Computed properties of TiV3In2Si2 (P3m1)

TiV3In2Si2 was built from TiV3In2C2 (P3m1) by replacing C by Si.

Method
The geometry is from r2SCAN (our DFT code, 500 eV cutoff) under symmetry constraints. Single-point runs followed with MVS (VASP). Values from PBEsol (our DFT code) follow a separate relaxation.

Computing times, on virtual CPUs of a shared AMD EPYC server
Method | k-points | One run
r2SCAN (our DFT code) | 15×15×3 | 2.3 min on 2 CPUs
PBEsol (our DFT code) | 15×15×3 | 75 s on 2 CPUs
MVS (VASP) | 15×15×3 | not given
r2SCAN+D3(BJ) (our DFT code) | 15×15×3 | 2.6 min on 2 CPUs
One run is the wall time to compute the 8-atom cell from scratch, at fixed geometry with those k-points, plus any analysis of its bands, orbitals and charges, which differs between methods.

r2SCAN tends to overstate a metal's moments. MVS is the meta-GGA “made very simple”, a forerunner of SCAN. The density of states is a broadened average over interpolated bands, and can be 20% or more from the value at the Fermi level itself. The spins were started parallel, and another order may lie lower.

Structure
Trigonal, P3m1 (No. 156), with a = 3.364 Å, c = 14.130 Å
Si 1c (2/3, 1/3, 0.4248), 1c (2/3, 1/3, 0.9123)
Ti 1a (0, 0, 0.0196)
V 1a (0, 0, 0.3296), 1b (1/3, 2/3, 0.5192), 1b (1/3, 2/3, 0.8174)
In 1a (0, 0, 0.6675), 1b (1/3, 2/3, 0.1788)

Properties
Property | Method and value
Formation energy (eV/atom) | r2SCAN gives −0.017, PBEsol gives −0.009
Spin moment per atom (μB) | r2SCAN gives 0.22, PBEsol gives 0.02, MVS gives 0.16
Volume per atom (Å³) | r2SCAN gives 17.31, PBEsol gives 16.74
Density of states at E_F (states/eV per atom) | r2SCAN gives 0.46, PBEsol gives 0.77, MVS gives 0.57

It has no band gap in r2SCAN, and the states at the Fermi level are mainly V d. The hybrid HSE06 in our DFT code has no result, as its electronic state failed the program's own checks. The machine-learned potential SevenNet-0 has no result, as it relaxes the crystal to another structure.